Relaxed structures from a DFT study of interstitial C in Y3Al5O12 (Ia-3d)

They can include metastable forms and reference structures, such as a clean host or a free molecule. Learned potentials proposed many of the starting structures, and made any amorphous part.

A periodic cell (Al20CO48Y12, atomic moments summing to 1.4 μB), relaxed in r2SCAN:
81
Lattice="6.0052 6.0052 -6.0052 6.0052 6.0052 6.0052 6.0052 -6.0052 -6.0052" pbc="T T T"
O 11.646 0.615 -10.239
Al 10.515 -0.001 -9.02
O 13.236 2.393 -8.632
O 9.378 1.216 -8.419
Al 12.02 3.001 -7.519
O 8.982 -2.463 -7.33
O 8.417 3.397 -7.229
O 7.763 -0.268 -6.552
O 6.621 -4.204 -6.397
O 11.404 1.79 -6.398
O 12.626 4.223 -6.395
Y 9.008 1.553 -6.03
Al 9.017 4.53 -6.02
Y 15.039 4.514 -6.043
Al 12.04 5.982 -5.988
Al 8.898 -1.368 -5.803
O 6.577 1.833 -5.632
O 7.801 5.646 -5.402
O 13.861 6.353 -5.4
O 10.2 -0.28 -5.339
O 14.407 2.634 -4.868
O 9.629 3.393 -4.812
O 8.343 -2.618 -4.73
Y 11.975 3.009 -4.55
Y 5.997 -3.004 -4.511
Al 5.99 3.043 -4.491
O 6.375 -0.586 -4.219
O 12.4 0.603 -4.241
O 11.64 5.375 -4.23
O 8.633 1.232 -3.61
O 15.386 4.789 -3.641
O 9.383 7.23 -3.625
O 7.266 3.614 -3.4
O 13.247 8.435 -3.362
O 4.785 2.454 -3.322
Al 14.938 2.993 -3.158
Al 3.013 -2.988 -3.007
Y 4.511 0.025 -2.987
Al 7.526 -0.005 -3.016
Y 10.537 0.03 -2.999
Al 9.056 3.017 -3.03
Y 7.51 6.011 -2.997
Al 10.521 6.013 -3.026
Y 13.513 6.015 -3.024
Al 9.02 9.009 -2.996
O 13.143 3.624 -2.773
O 10.808 2.389 -2.658
O 4.803 -2.39 -2.636
O 8.664 -1.205 -2.41
O 2.639 1.248 -2.446
O 9.397 4.798 -2.412
O 6.414 0.576 -1.785
O 5.659 5.452 -1.803
O 11.644 6.627 -1.808
Y 6.282 2.867 -1.506
Al 12.028 3.02 -1.536
Y 12.022 9.03 -1.516
O 8.525 2.629 -1.216
O 9.639 8.641 -1.245
C 4.205 3.408 -0.801
O 4.223 -0.345 -0.622
O 10.257 0.373 -0.622
O 7.813 6.372 -0.632
O 11.435 4.232 -0.385
Al 9.021 7.504 -0.052
Al 0.018 0.015 -0.014
Y 3 1.498 0.039
Al 9.067 1.495 0.021
Y 9.039 4.524 0.008
Al 6.013 5.996 -0.021
Al 11.998 6.049 0
O 6.685 4.217 0.358
O 11.41 10.249 0.362
O 5.557 1.686 0.451
O 10.23 6.398 0.6
O 9.636 2.647 1.222
Al 6.026 3.012 1.482
O 8.675 4.808 2.396
O 4.797 3.619 2.602
Al 7.525 6.013 2.977
O 6.403 5.414 4.205

A periodic cell (Al20CO48Y12, atomic moments summing to 1.3 μB), relaxed in r2SCAN:
81
Lattice="6.0052 6.0052 -6.0052 6.0052 6.0052 6.0052 6.0052 -6.0052 -6.0052" pbc="T T T"
O 11.645 0.623 -10.215
Al 10.521 -0.013 -9.011
O 13.264 2.415 -8.635
O 9.406 1.205 -8.437
Al 12.048 3.017 -7.51
O 8.612 3.312 -7.327
O 7.815 -0.343 -6.608
O 6.579 -4.181 -6.369
O 11.447 1.792 -6.391
O 12.62 4.233 -6.366
Al 9.292 4.372 -6.118
Al 9.025 -1.481 -6.007
Al 6.026 0.056 -6.009
Y 9.033 1.494 -6.01
Y 14.993 4.518 -6.014
O 6.623 1.844 -5.638
O 10.24 -0.354 -5.389
O 7.544 4.303 -5.445
C 7.77 5.581 -5.37
O 13.805 6.404 -5.381
O 8.425 -2.613 -4.793
O 14.426 2.646 -4.782
O 9.786 3.33 -4.794
Y 6.06 -2.946 -4.504
Y 12.059 2.995 -4.486
Al 6.072 3.131 -4.513
O 6.413 -0.554 -4.226
O 12.399 0.618 -4.203
O 11.661 5.428 -4.219
O 8.668 1.255 -3.609
O 15.376 4.798 -3.595
O 9.403 7.257 -3.608
O 4.829 2.45 -3.39
O 13.258 8.438 -3.369
O 7.229 3.614 -3.225
Al 3.072 -3.011 -3.05
Al 7.535 0.045 -3.004
Y 10.515 0.025 -3.023
Y 4.541 0.062 -3.038
Al 3.034 3.027 -3.007
Al 9.037 3.032 -2.974
Al 10.535 6.043 -3.007
Y 13.533 6.031 -2.996
Y 7.529 6.082 -2.868
O 4.865 -2.364 -2.662
O 10.817 2.421 -2.61
O 13.247 3.626 -2.619
O 8.65 -1.194 -2.416
O 2.658 1.241 -2.389
O 9.406 4.829 -2.396
O 6.414 0.641 -1.782
O 5.638 5.426 -1.765
O 11.667 6.65 -1.789
Y 6.014 3.025 -1.487
Al 12.017 3.055 -1.494
Y 12.066 9.081 -1.467
O 8.43 2.682 -1.185
O 3.631 3.389 -1.206
O 9.622 8.654 -1.223
O 10.161 0.426 -0.656
O 4.297 -0.33 -0.646
O 7.821 6.398 -0.572
O 11.43 4.269 -0.359
Al 6.047 0.034 0.008
Al 11.838 0.119 -0.036
Y 3.054 1.536 0.002
Al 8.986 1.542 0.012
Y 9.04 4.533 0.014
Al 6.022 6.019 0.02
Al 9.047 7.539 0.01
O 5.42 1.809 0.392
O 6.627 4.245 0.387
O 11.213 10.276 0.376
O 10.253 6.406 0.607
O 9.656 2.654 1.205
Al 6.029 3.028 1.518
O 8.677 4.823 2.393
O 4.821 3.639 2.652
Al 3.042 3.027 3.006
Al 7.534 6.022 3.019
O 6.37 5.443 4.235

A periodic cell (Al40CO96Y24, charge -2), relaxed in r2SCAN:
161
Lattice="0 0 -12.0104 0 12.0104 0 12.0104 0 0" pbc="T T T"
Al 3.011 4.487 -11.984
Al 0.021 6.019 -11.988
Y 2.997 7.5 -12.006
Al 3.011 10.505 -12.005
Al 5.948 5.959 -11.936
Al 8.969 7.431 -11.897
O 5.38 1.746 -11.631
O 6.547 4.152 -11.611
O 0.641 7.789 -11.606
O 11.469 10.261 -11.631
O 7.787 0.341 -11.406
O 4.2 5.622 -11.357
O 1.806 11.654 -11.405
O 10.239 6.314 -11.247
O 9.604 2.618 -10.8
O 2.408 3.348 -10.78
O 3.594 9.377 -10.781
O 8.328 8.602 -10.695
Al 5.978 2.949 -10.488
Y 12.009 3.008 -10.512
Y 6.016 8.991 -10.498
Al 12.002 9.01 -10.521
O 11.646 0.624 -10.23
O 0.402 5.367 -10.207
O 5.626 11.39 -10.216
O 6.299 6.607 -10.137
O 3.369 1.208 -9.597
O 8.604 4.765 -9.588
O 2.635 7.219 -9.586
O 9.379 10.789 -9.609
O 7.208 2.369 -9.361
O 4.781 3.583 -9.355
O 10.792 8.414 -9.376
O 1.214 9.618 -9.379
Y 1.496 0.001 -9.018
Al 10.506 0.001 -9.031
Al 3 2.997 -8.993
Al 8.997 2.997 -9.012
Al 1.502 6.001 -8.993
Y 4.493 6.013 -8.956
Al 7.488 5.991 -8.986
Y 10.507 5.99 -8.998
Al 2.995 9.009 -9.004
Al 8.996 9.01 -8.999
Al 4.502 12.002 -9.001
Y 7.512 11.997 -9.031
O 1.212 2.408 -8.63
O 10.791 3.604 -8.642
O 4.774 8.42 -8.62
O 7.209 9.637 -8.599
O 9.38 1.216 -8.414
O 2.629 4.783 -8.382
O 8.63 7.205 -8.4
O 3.361 10.798 -8.395
O 5.627 0.607 -7.792
O 6.362 5.378 -7.763
O 0.369 6.609 -7.792
O 11.644 11.428 -7.811
Y 6.008 3.008 -7.492
Al 12.009 3.022 -7.502
Al 5.989 9.021 -7.494
Y 12.006 9.017 -7.526
O 3.603 2.638 -7.21
O 8.405 3.376 -7.217
O 2.398 8.639 -7.214
O 9.62 9.395 -7.232
O 1.788 0.391 -6.625
O 10.225 5.641 -6.604
O 4.216 6.376 -6.589
O 7.785 11.672 -6.624
O 11.409 1.81 -6.373
O 0.594 4.236 -6.362
O 6.585 7.793 -6.377
O 5.388 10.241 -6.371
Al 0.002 0.024 -6.02
Al 5.999 0.014 -6.01
Al 2.994 1.512 -5.999
Y 9.009 1.52 -6.015
Y 3.004 4.506 -5.989
Al 9.005 4.521 -5.993
Al 6.014 5.997 -5.968
Al 11.992 6.03 -5.974
Al 2.999 7.512 -5.996
Y 8.983 7.518 -6.032
Y 2.998 10.521 -6.01
Al 9.006 10.539 -6.038
O 11.467 7.826 -5.682
O 0.638 10.256 -5.68
O 6.597 1.803 -5.633
O 5.377 4.214 -5.623
O 4.206 0.38 -5.402
O 7.771 5.623 -5.416
O 1.797 6.368 -5.398
O 10.224 11.672 -5.446
O 2.395 2.642 -4.784
O 9.625 3.373 -4.806
O 3.614 8.65 -4.796
O 8.349 9.443 -4.837
Al 6.002 3.015 -4.488
Y 11.983 3.052 -4.493
Al 0.039 9.04 -4.545
Y 5.995 9.005 -4.504
O 0.376 0.621 -4.233
O 11.617 5.459 -4.174
O 5.653 6.614 -4.2
O 6.356 11.444 -4.228
O 9.419 7.273 -3.906
O 8.639 1.252 -3.64
O 3.401 4.78 -3.599
O 2.638 10.809 -3.614
O 10.836 9.72 -3.492
O 4.787 2.392 -3.365
O 7.212 3.603 -3.359
O 1.244 8.428 -3.412
Al 9.03 9.086 -3.105
Al 1.502 0.014 -3.016
Y 4.505 0.001 -2.996
Al 7.5 0.05 -3.033
Y 10.51 0.019 -3.006
Al 3.008 3.006 -2.996
Al 9.003 3.029 -3.013
Y 1.511 6.005 -3.021
Al 4.534 5.999 -2.988
Al 3.013 9.01 -3.002
Y 7.596 6.121 -2.877
Al 10.469 6.165 -2.889
O 7.186 8.401 -2.683
O 10.8 2.405 -2.633
O 1.223 3.607 -2.634
O 4.794 9.621 -2.634
O 8.632 10.856 -2.474
O 2.637 1.22 -2.397
O 9.384 4.764 -2.441
O 3.388 7.22 -2.403
O 6.373 0.612 -1.792
O 5.638 5.395 -1.755
O 11.836 6.615 -1.778
O 0.384 11.432 -1.795
O 9.465 7.04 -1.609
Al -0.001 3.019 -1.503
Y 6.021 3.007 -1.489
Y 0.012 9.015 -1.522
Al 6.009 8.988 -1.499
C 9.648 8.518 -1.294
O 8.404 2.617 -1.213
O 3.611 3.365 -1.201
O 2.44 9.374 -1.215
O 10.229 0.355 -0.627
O 1.818 5.617 -0.565
O 4.22 11.634 -0.612
O 0.607 1.802 -0.372
O 11.409 4.229 -0.367
O 5.376 7.787 -0.354
O 6.589 10.21 -0.371
O 7.662 6.281 -0.328
Y 9.04 10.357 -0.089
Al -0.001 0.007 -0.011
Y 3.011 1.492 0.001
Al 9.004 1.463 -0.005
Y 9.014 4.509 -0.005
Al 6.018 11.987 -0.003

A periodic cell (Al20CO48Y12, charge -1, atomic moments summing to 0.7 μB), relaxed in r2SCAN:
81
Lattice="6.0052 6.0052 -6.0052 6.0052 6.0052 6.0052 6.0052 -6.0052 -6.0052" pbc="T T T"
Al 12.006 0.005 -11.926
O 11.669 0.59 -10.129
Al 8.997 -3.012 -8.941
Al 10.521 -0.017 -8.939
Al 9.022 3.023 -8.904
Al 15.007 3.028 -8.932
O 13.236 2.421 -8.562
O 9.38 1.195 -8.354
Al 12.036 3.026 -7.427
O 8.373 3.382 -7.173
O 7.779 -0.386 -6.569
O 6.599 -4.197 -6.291
O 11.439 1.778 -6.33
O 12.625 4.214 -6.274
Y 9.055 1.473 -6.046
Al 8.983 4.513 -5.969
Y 15.008 4.516 -5.952
Al 8.996 -1.498 -5.936
Al 6.002 0.007 -5.928
Al 11.988 6.005 -5.929
O 6.569 1.791 -5.62
O 10.27 -0.415 -5.421
O 7.778 5.638 -5.347
O 13.805 6.317 -5.236
O 9.656 3.373 -4.816
O 8.411 -2.621 -4.708
O 14.411 2.63 -4.728
Al 5.986 2.986 -4.469
Y 6.03 -2.951 -4.403
Y 12.033 2.99 -4.445
O 11.629 5.4 -4.153
O 6.386 -0.557 -4.129
O 12.373 0.633 -4.147
O 8.7 1.042 -3.986
O 15.391 4.773 -3.522
O 9.359 7.219 -3.529
O 7.236 3.603 -3.4
O 4.783 2.401 -3.319
O 13.234 8.399 -3.311
Al 9.019 2.998 -3.141
Y 10.459 0.037 -2.96
Y 4.51 0 -2.931
Al 7.543 0.162 -2.904
Y 7.516 5.966 -2.923
Al 10.495 5.995 -2.947
Y 13.496 5.973 -2.919
O 10.781 2.402 -2.608
O 13.202 3.595 -2.572
O 4.796 -2.352 -2.494
O 9.389 4.733 -2.404
O 8.632 -1.161 -2.314
O 2.621 1.216 -2.333
O 8.346 1.745 -1.924
O 6.256 0.521 -1.699
O 5.655 5.38 -1.733
O 11.617 6.599 -1.731
Al 11.974 3.001 -1.433
Y 5.95 3.05 -1.433
Y 11.998 9.013 -1.445
O 3.561 3.362 -1.151
O 9.601 8.644 -1.149
C 8.209 2.637 -0.891
O 4.18 -0.351 -0.509
O 7.8 6.372 -0.548
O 10.244 0.375 -0.425
O 11.399 4.223 -0.294
Y 2.993 1.508 0.072
Y 8.961 4.49 0.127
Al 6.011 5.999 0.069
Al 9.012 7.502 0.062
Al 9.079 1.466 0.337
O 11.393 10.217 0.422
O 5.381 1.797 0.452
O 6.571 4.274 0.516
O 10.217 6.378 0.679
O 9.751 2.642 1.444
Al 6.002 3.009 1.574
O 8.619 4.791 2.493
O 4.778 3.608 2.712
Al 7.485 6.014 3.076
O 6.345 5.42 4.283

A periodic cell (Al20CO48Y12, charge +4), relaxed in HSE06:
81
Lattice="6.0052 6.0052 -6.0052 6.0052 6.0052 6.0052 6.0052 -6.0052 -6.0052" pbc="T T T"
O 11.627 0.635 -10.24
Al 10.481 0.061 -9.054
Al 9.096 -2.715 -8.862
O 13.232 2.389 -8.636
O 9.351 1.249 -8.387
Al 12.032 2.993 -7.511
O 8.326 3.665 -7.306
O 7.822 -0.352 -6.639
O 6.668 -4.247 -6.412
O 12.61 4.241 -6.371
O 11.427 1.798 -6.33
Al 11.96 -0.035 -6.175
Y 15.022 4.594 -6.066
Al 9.009 -1.464 -5.954
Y 8.987 1.499 -6.004
Al 17.973 6.012 -5.972
Al 9.016 4.576 -5.932
O 6.599 1.791 -5.643
O 10.26 -0.321 -5.379
O 7.78 5.668 -5.375
O 13.78 6.397 -5.414
O 9.566 3.376 -4.821
O 8.391 -2.579 -4.746
Y 6.033 -3.018 -4.53
Al 5.952 2.991 -4.497
Y 11.776 3.225 -4.534
O 11.558 5.45 -4.278
O 6.396 -0.605 -4.239
O 12.617 0.683 -4.165
O 15.328 4.857 -3.667
O 8.661 1.209 -3.635
O 9.345 7.233 -3.561
O 4.658 2.425 -3.354
O 7.173 3.569 -3.368
O 13.22 8.45 -3.341
Y 4.594 -0.028 -3.119
Al 8.959 -2.967 -2.983
Al 7.527 0.013 -3.022
Y 10.517 -0.011 -2.989
Al 8.959 2.972 -2.994
Y 7.469 5.963 -3.027
Al 10.468 6 -2.994
Y 13.461 6.111 -3.047
O 4.819 -2.432 -2.652
O 10.806 2.374 -2.672
O 13.255 3.557 -2.725
O 8.656 -1.178 -2.37
O 9.359 4.76 -2.431
O 5.56 5.373 -1.853
O 6.359 0.615 -1.829
O 11.616 6.605 -1.805
Y 6.016 2.979 -1.487
Al 12.041 2.966 -1.53
Y 11.862 8.928 -1.465
O 8.367 2.624 -1.231
O 3.561 3.34 -1.146
O 9.54 8.676 -1.14
O 4.057 -0.27 -0.771
O 7.76 6.3 -0.676
O 10.201 0.369 -0.628
O 11.443 4.193 -0.406
Al 9.028 7.363 -0.165
Al 6.027 0.06 -0.052
Al 8.992 1.502 -0.039
Y 9.028 4.444 -0.041
Al 12.039 5.966 -0.036
Y 3.037 1.547 0.216
O 5.397 1.794 0.379
O 6.562 4.25 0.365
O 11.328 10.213 0.402
O 10.228 6.334 0.556
O 9.651 2.589 1.158
O 8.229 8.143 1.366
Al 5.99 3.03 1.516
C 7.688 7.237 2.159
O 8.74 4.693 2.343
O 4.749 3.593 2.649
Al 9.104 2.927 2.885
O 8.296 7 3.264
Al 7.84 5.144 3.729
O 6.249 5.305 4.272

A periodic cell (Al20CO48Y12, charge +3, net moment 1 μB), relaxed in HSE06:
81
Lattice="6.0052 6.0052 -6.0052 6.0052 6.0052 6.0052 6.0052 -6.0052 -6.0052" pbc="T T T"
O 11.622 0.613 -10.222
Al 10.478 0.025 -9.031
Al 9.028 -2.814 -8.915
O 13.23 2.398 -8.642
O 9.348 1.233 -8.386
Al 12.026 2.996 -7.512
O 8.331 3.699 -7.327
O 7.822 -0.354 -6.633
O 6.644 -4.246 -6.393
O 11.398 1.803 -6.356
O 12.608 4.232 -6.37
Al 11.986 -0.009 -6.112
Y 15.01 4.574 -6.056
Al 9.012 -1.477 -5.978
Y 9 1.495 -6.006
Al 17.965 6.007 -5.965
Al 9.027 4.572 -5.937
O 6.617 1.799 -5.65
O 10.25 -0.33 -5.38
O 7.783 5.668 -5.386
O 13.774 6.388 -5.414
O 8.398 -2.584 -4.756
O 9.573 3.369 -4.822
O 14.247 2.294 -4.654
Y 6.021 -3.015 -4.524
Al 5.96 2.988 -4.497
Y 11.826 3.16 -4.516
O 11.565 5.436 -4.268
O 6.396 -0.6 -4.237
O 12.542 0.769 -4.215
O 15.331 4.819 -3.651
O 8.659 1.213 -3.631
O 9.348 7.232 -3.569
O 4.679 2.403 -3.363
O 7.174 3.578 -3.366
O 13.217 8.434 -3.338
Y 4.576 -0.005 -3.126
Al 8.969 -2.967 -2.982
Al 7.528 0.011 -3.017
Y 10.539 0.012 -3
Al 8.961 2.981 -2.988
Y 7.468 5.978 -3.005
Al 10.47 5.997 -2.995
Y 13.463 6.069 -3.04
O 4.815 -2.432 -2.653
O 13.219 3.602 -2.688
O 10.78 2.392 -2.647
O 8.662 -1.18 -2.374
O 9.35 4.77 -2.425
O 6.357 0.614 -1.829
O 5.571 5.375 -1.817
O 11.622 6.601 -1.806
Y 6.002 2.992 -1.489
Al 12.026 2.97 -1.517
Y 11.869 8.933 -1.471
O 8.359 2.634 -1.22
O 3.54 3.317 -1.177
O 9.55 8.662 -1.15
O 4.108 -0.273 -0.724
O 7.768 6.33 -0.682
O 10.193 0.362 -0.619
O 11.431 4.196 -0.388
Al 9.016 7.397 -0.093
Al 6.004 0.045 -0.049
Al 8.984 1.5 -0.035
Y 9.01 4.465 -0.018
Al 12.041 5.97 -0.035
Y 3.03 1.543 0.203
O 5.397 1.803 0.378
O 6.577 4.249 0.376
O 11.333 10.207 0.401
O 10.253 6.347 0.55
O 9.649 2.582 1.165
Al 5.998 3.026 1.518
C 7.81 7.093 1.98
O 8.744 4.667 2.339
O 4.757 3.594 2.646
Al 9.092 2.922 2.899
O 8.314 7.018 3.257
Al 7.83 5.209 3.688
O 6.243 5.31 4.27

A periodic cell (Al20CO48Y12, charge +2), relaxed in HSE06:
81
Lattice="6.0052 6.0052 -6.0052 6.0052 6.0052 6.0052 6.0052 -6.0052 -6.0052" pbc="T T T"
O 11.663 0.614 -10.259
Al 10.521 0.021 -9.06
Al 9.006 -2.947 -8.98
O 13.216 2.425 -8.708
O 9.429 1.256 -8.431
Al 12.044 3.036 -7.532
O 8.482 3.413 -7.27
O 7.937 -0.343 -6.643
O 6.597 -4.183 -6.386
O 11.548 1.799 -6.362
O 12.633 4.262 -6.407
Al 6.255 -0.006 -6.074
Al 9.1 -1.493 -6.029
Y 9.113 1.535 -6.039
Al 9.037 4.532 -6.028
Y 15.001 4.545 -5.964
O 6.773 1.785 -5.647
O 7.81 5.654 -5.452
O 10.293 -0.358 -5.352
O 13.834 6.389 -5.413
O 8.42 -2.601 -4.846
O 9.633 3.39 -4.821
O 14.26 2.814 -4.687
Y 5.985 -3.003 -4.523
Al 6.024 2.986 -4.545
Y 11.947 3.184 -4.466
O 6.335 -0.509 -4.263
O 11.663 5.445 -4.247
O 8.697 1.199 -3.613
O 15.39 4.821 -3.639
O 9.375 7.228 -3.587
O 4.797 2.392 -3.413
O 7.236 3.599 -3.398
O 13.283 8.44 -3.412
Al 3.066 -2.979 -3.062
Al 8.949 -2.99 -3.126
Y 7.511 5.965 -3.06
Al 7.531 0.012 -3.036
Y 10.517 -0.021 -2.985
Al 9.017 2.991 -3.036
Al 10.538 6.021 -3.014
Y 13.562 6.049 -3.045
Y 4.556 0.016 -2.885
O 4.824 -2.366 -2.652
O 10.833 2.379 -2.655
O 13.213 3.704 -2.578
O 8.661 -1.236 -2.422
O 2.677 1.235 -2.393
O 9.426 4.776 -2.441
O 6.432 0.626 -1.795
O 5.578 5.349 -1.845
O 11.736 6.548 -1.812
Y 6.011 2.991 -1.53
Al 12.007 3.048 -1.497
Y 12.208 9.046 -1.494
O 8.431 2.654 -1.234
O 3.652 3.369 -1.228
O 9.113 8.376 -1.011
O 7.689 6.154 -0.747
O 4.245 -0.345 -0.629
O 10.232 0.357 -0.644
C 10.236 7.899 -0.533
O 11.406 4.31 -0.353
Y 9.047 4.469 -0.112
Al 5.959 5.877 -0.104
Al 6.036 0.035 -0.016
Al 12.024 0.026 -0.028
Y 3.003 1.514 -0.025
Al 9.037 1.508 -0.033
O 9.989 6.899 0.306
O 11.437 10.235 0.321
O 5.389 1.777 0.358
O 6.548 4.164 0.374
Al 8.108 7.374 0.397
O 9.658 2.65 1.16
Al 5.978 2.964 1.52
O 6.749 6.682 1.579
O 8.771 4.866 2.282
O 4.775 3.515 2.745
Al 7.605 6.004 2.983
O 6.41 5.437 4.126

A periodic cell (Al20CO48Y12, charge +1, net moment 1 μB), relaxed in HSE06:
81
Lattice="6.0052 6.0052 -6.0052 6.0052 6.0052 6.0052 6.0052 -6.0052 -6.0052" pbc="T T T"
O 11.626 0.595 -10.257
Al 10.466 -0.035 -9.092
Al 9.028 2.976 -9.008
Al 14.992 3.011 -8.995
O 13.233 2.397 -8.66
O 9.343 1.17 -8.467
Al 12.028 3.027 -7.543
O 8.398 3.36 -7.213
O 7.773 -0.365 -6.633
O 11.27 1.845 -6.519
O 6.616 -4.233 -6.394
O 12.688 4.197 -6.363
Al 11.892 0.003 -6.203
Al 8.965 -1.487 -5.981
Y 8.975 1.494 -6.017
Al 9.007 4.49 -5.998
Y 15.038 4.551 -6.033
O 6.582 1.787 -5.641
O 10.184 -0.355 -5.429
O 7.811 5.648 -5.421
O 13.807 6.368 -5.398
O 8.399 -2.634 -4.776
O 9.554 3.36 -4.769
O 14.071 2.169 -4.704
O 12.131 0.819 -4.554
Y 6.014 -3.016 -4.534
Al 5.981 3.008 -4.518
Y 11.791 3.159 -4.544
O 6.406 -0.599 -4.237
O 11.627 5.418 -4.198
O 15.338 4.708 -3.674
O 8.655 1.207 -3.605
O 9.372 7.221 -3.556
O 4.739 2.421 -3.409
O 7.193 3.589 -3.37
O 13.217 8.417 -3.372
Y 4.583 -0.046 -3.015
Al 7.528 -0.001 -3.014
Y 10.518 0.002 -3.03
Al 8.974 2.988 -2.978
Y 7.492 5.98 -3.041
Al 10.492 6.001 -2.968
Y 13.491 5.993 -2.999
Al 3.031 2.999 -2.825
O 4.829 -2.391 -2.684
O 10.776 2.396 -2.634
O 13.243 3.595 -2.649
O 8.666 -1.202 -2.397
O 9.362 4.777 -2.399
O 2.918 1.189 -2.096
O 5.584 5.359 -1.881
O 6.392 0.597 -1.796
O 11.63 6.623 -1.784
Y 5.997 2.99 -1.506
Al 12.02 2.978 -1.523
Y 12.02 8.993 -1.504
O 8.37 2.635 -1.203
O 3.645 3.421 -1.155
O 9.553 8.657 -1.127
O 7.734 6.319 -0.711
O 10.199 0.362 -0.625
O 4.29 -0.461 -0.536
O 11.415 4.199 -0.386
Al 8.968 7.391 -0.09
Al 6.034 0.005 -0.004
Al 12.011 0.013 -0.008
Al 8.999 1.507 -0.005
Y 8.966 4.477 0.028
Al 12 5.989 -0.017
Y 3.102 1.501 0.105
O 11.406 10.233 0.346
O 5.424 1.788 0.374
O 6.56 4.252 0.356
O 10.191 6.328 0.577
O 9.606 2.635 1.2
Al 6.002 3.027 1.507
C 7.317 7.14 1.971
O 8.705 4.755 2.505
O 4.779 3.601 2.659
Al 7.769 5.97 3.363
O 6.361 5.405 4.205

A periodic cell (Al20CO48Y12, net moment 2 μB), relaxed in HSE06:
81
Lattice="6.0052 6.0052 -6.0052 6.0052 6.0052 6.0052 6.0052 -6.0052 -6.0052" pbc="T T T"
O 11.634 0.616 -10.252
Al 10.488 -0.005 -9.071
Al 9.036 2.971 -9.003
O 13.23 2.396 -8.657
O 9.378 1.199 -8.415
Al 12.034 2.985 -7.501
O 8.41 3.349 -7.21
O 7.785 -0.349 -6.618
O 6.598 -4.222 -6.403
O 12.619 4.235 -6.389
O 11.42 1.793 -6.34
Al 8.985 -1.501 -6.03
Y 9.005 1.496 -5.99
Al 9.006 4.502 -6.013
Y 15.007 4.487 -5.995
Al 18.003 5.999 -5.999
O 6.595 1.782 -5.641
O 10.215 -0.371 -5.455
O 7.801 5.648 -5.421
O 13.8 6.373 -5.412
O 8.397 -2.63 -4.806
O 14.394 2.627 -4.797
O 9.594 3.383 -4.795
Y 6.006 -3.009 -4.52
Al 5.987 2.994 -4.513
Y 11.91 3.199 -4.494
O 6.385 -0.602 -4.224
O 11.632 5.45 -4.216
O 8.667 1.196 -3.62
O 15.355 4.791 -3.638
O 9.375 7.232 -3.625
O 12.422 1.242 -3.486
O 4.778 2.387 -3.386
O 7.21 3.592 -3.391
O 13.217 8.413 -3.377
Y 4.547 -0.012 -3.023
Al 7.524 -0.005 -3.018
Y 10.507 -0.042 -2.984
Al 8.979 3.021 -2.992
Al 14.993 2.994 -3.01
Y 7.511 6.009 -3.044
Al 10.49 6.028 -2.99
Y 13.508 6.018 -2.992
O 4.824 -2.442 -2.639
O 10.691 2.551 -2.58
O 13.211 3.667 -2.632
O 8.649 -1.217 -2.404
O 9.342 4.825 -2.412
O 2.736 1.177 -2.305
O 5.616 5.374 -1.882
O 6.387 0.603 -1.808
O 11.634 6.611 -1.788
Y 6.006 2.957 -1.535
Al 11.994 3.017 -1.512
Y 11.992 8.981 -1.5
O 8.369 2.627 -1.221
O 3.596 3.377 -1.23
O 9.602 8.635 -1.215
O 7.8 6.36 -0.744
O 4.234 -0.391 -0.598
O 10.214 0.355 -0.631
O 11.408 4.225 -0.352
Al 5.965 5.936 -0.185
Al 6.014 0.022 -0.019
Y 3.033 1.511 0.007
Al 9.005 1.499 -0.024
Y 8.983 4.502 -0.015
Al 11.997 6 -0.004
Al 8.964 7.49 -0.014
O 6.611 4.153 0.259
O 5.394 1.786 0.355
O 11.381 10.214 0.38
O 10.187 6.359 0.597
O 9.609 2.628 1.193
Al 6.011 3.017 1.477
C 6.618 6.319 1.627
O 8.726 4.74 2.487
O 4.789 3.607 2.621
Al 2.998 2.999 2.993
Al 7.649 5.884 3.265
O 6.368 5.301 4.284

A periodic cell (Al20CO48Y12, charge -1, net moment 1 μB), relaxed in HSE06:
81
Lattice="6.0052 6.0052 -6.0052 6.0052 6.0052 6.0052 6.0052 -6.0052 -6.0052" pbc="T T T"
O 11.656 0.64 -10.231
Al 10.519 0.028 -9.029
O 13.199 2.438 -8.691
O 9.378 1.244 -8.435
Al 12.007 3.027 -7.519
O 8.41 3.395 -7.236
O 7.811 -0.318 -6.61
O 6.574 -4.173 -6.393
O 11.375 1.839 -6.371
O 12.596 4.242 -6.379
Al 9.011 -1.454 -6.051
Al 6.018 0.048 -6.008
Al 11.954 0.009 -5.969
Y 9.005 1.537 -6.022
Al 8.996 4.541 -6.011
Y 15.011 4.452 -6.035
O 6.608 1.837 -5.648
O 10.201 -0.325 -5.414
O 7.767 5.66 -5.441
O 13.8 6.37 -5.423
O 8.357 -2.564 -4.866
O 9.597 3.402 -4.814
O 14.325 2.665 -4.711
Y 5.986 -2.964 -4.526
Al 5.98 3.042 -4.527
Y 11.976 3.063 -4.498
O 6.386 -0.575 -4.231
O 12.31 0.648 -4.166
O 11.603 5.473 -4.197
O 9.387 7.288 -3.889
O 8.635 1.271 -3.628
O 15.397 4.814 -3.63
O 4.777 2.435 -3.385
O 7.196 3.646 -3.395
O 13.235 8.432 -3.416
Al 9.036 -2.885 -3.175
Y 13.512 6.023 -3.051
Y 4.503 0.008 -3.004
Al 7.5 0.059 -3.031
Y 10.495 0.062 -2.98
Al 14.999 3.04 -3
Al 8.986 3.066 -3.028
Y 7.552 6.132 -2.949
Al 10.461 6.175 -2.932
O 4.786 -2.371 -2.655
O 10.774 2.456 -2.636
O 13.209 3.662 -2.619
O 8.637 -1.15 -2.455
O 2.627 1.232 -2.417
O 9.349 4.827 -2.445
O 6.365 0.629 -1.812
O 5.638 5.452 -1.801
O 11.804 6.645 -1.815
O 9.508 7.135 -1.56
Y 6.007 3.042 -1.536
Al 11.985 3.061 -1.508
Y 12.072 9.068 -1.546
C 9.574 8.501 -1.346
O 8.395 2.66 -1.229
O 3.613 3.408 -1.238
O 4.205 -0.345 -0.624
O 10.204 0.379 -0.615
O 11.388 4.275 -0.379
O 7.663 6.341 -0.379
Y 2.979 1.527 -0.053
Al 5.986 0.031 0.003
Al 12 0.027 -0.001
Al 8.991 1.514 -0.02
Y 8.988 4.541 -0.022
Al 8.94 7.45 0.166
O 5.424 1.813 0.305
O 6.584 4.212 0.325
O 11.388 10.25 0.334
O 10.216 6.354 0.757
O 9.606 2.664 1.182
Al 6.013 3.012 1.451
O 8.605 4.804 2.403
O 4.831 3.712 2.532
Al 9.007 3.026 2.975
Al 7.485 6.033 2.995
O 6.365 5.427 4.217
